Computed properties of Zr2Nb2Ta4Si3Ge (I4mm)

This crystal was derived from ZrNbV2Ge2 (P4mm) by replacing V by Ta, then replacing 75% of the Ge by Si in an ordered pattern.

Method
Structure relaxed by r2SCAN in the program VASP. Also run on that structure: AM05 (VASP). Relaxed separately: PBEsol (GPAW) and the machine-learned potential MACE-MPA-0.

Computing times, on virtual CPUs of a shared Intel Xeon server
Method | k-points | One run
r2SCAN (VASP) | 6×6×6 | not given
PBEsol (GPAW) | 6×6×6 | 3 min on 6 CPUs
AM05 (VASP) | 6×6×6 | not given
MACE-MPA-0 | n/a | under 1 s on 1 CPU
One run is the wall time to compute the 12-atom cell from scratch, at fixed geometry with those k-points, plus any analysis of its bands, orbitals and charges, which differs between methods.

The density of states is a broadened average over interpolated bands, and can be 20% or more from the value at the Fermi level itself.

Properties
Formation energy (eV/atom): r2SCAN gives −0.605, PBEsol gives −0.599, MACE-MPA-0 gives −0.558
Volume per atom (Å³): r2SCAN gives 17.50, PBEsol gives 17.17, MACE-MPA-0 gives 17.63
Density of states within 0.4 eV of E_F (states/eV per atom): r2SCAN gives 0.40, PBEsol gives 0.46, AM05 gives 0.46

It has no band gap in r2SCAN, and the states at the Fermi level are mainly Nb d, Ta d and Zr d.

Stability
At 0 K, MACE-MPA-0 finds almost no stiffness against one strain. Its r2SCAN energy of mixing from ZrNbTa2Ge2 and ZrNbTa2Si2 in the P4mm structure is −4 meV/atom.

Structure
data_Zr2Nb2Ta4Si3Ge
_symmetry_space_group_name_H-M 'I4mm'
_symmetry_Int_Tables_number 107
_cell_length_a 5.347
_cell_length_b 5.347
_cell_length_c 14.695
_cell_angle_alpha 90
_cell_angle_beta 90
_cell_angle_gamma 90
loop_
_atom_site_label
_atom_site_fract_x
_atom_site_fract_y
_atom_site_fract_z
Ta1 0.2492 0.2492 0.3152
Si1 0 0.5 0.1838
Si2 0 0 0.4498
Ge1 0 0 0.9517
Zr1 0 0.5 0.5
Nb1 0 0 0.139
Nb2 0 0 0.637